Relaxed structures: V3CP

In V3CP, every V atom was replaced by Mn, Ta or W. Each began in the structure of V3CP, and the atoms and the lattice relaxed within its symmetry.

Mn3CP (Cmcm), spin-polarized, relaxed in PBEsol (GPAW):
{"group": "Cmcm", "cell": {"a": 3.023, "b": 9.464, "c": 7.099}, "sites": [["C", "4a", 0, 0, 0], ["Mn", "4c", 0, 0.0714, 0.75], ["Mn", "8f", 0, 0.3668, 0.5478], ["P", "4c", 0, 0.2488, 0.25]]}

Ta3CP (Cmcm), relaxed in PBEsol (GPAW):
{"group": "Cmcm", "cell": {"a": 3.291, "b": 10.416, "c": 8.007}, "sites": [["C", "4a", 0, 0, 0], ["P", "4c", 0, 0.2556, 0.75], ["Ta", "4c", 0, 0.0673, 0.25], ["Ta", "8f", 0, 0.3641, 0.0597]]}

W3CP (Cmcm), unstable to distortion according to a learned potential, relaxed in PBEsol (GPAW):
{"group": "Cmcm", "cell": {"a": 3.146, "b": 10.435, "c": 7.744}, "sites": [["C", "4a", 0, 0, 0], ["P", "4c", 0, 0.2549, 0.75], ["W", "4c", 0, 0.0691, 0.25], ["W", "8f", 0, 0.3676, 0.0623]]}

Ta3CP (Cmcm), held on the lattice of V3CP, relaxed in r2SCAN (VASP):
{"group": "Cmcm", "cell": {"a": 3.111, "b": 9.627, "c": 7.485}, "sites": [["C", "4a", 0, 0, 0], ["P", "4c", 0, 0.2517, 0.25], ["Ta", "4c", 0, 0.0693, 0.75], ["Ta", "8f", 0, 0.3609, 0.5585]]}

Ta3CP (Cmcm), held on the lattice of V3CP, relaxed in PBEsol (GPAW):
{"group": "Cmcm", "cell": {"a": 3.095, "b": 9.573, "c": 7.477}, "sites": [["C", "4a", 0, 0, 0], ["P", "4c", 0, 0.2511, 0.75], ["Ta", "4c", 0, 0.0686, 0.25], ["Ta", "8f", 0, 0.3612, 0.0579]]}
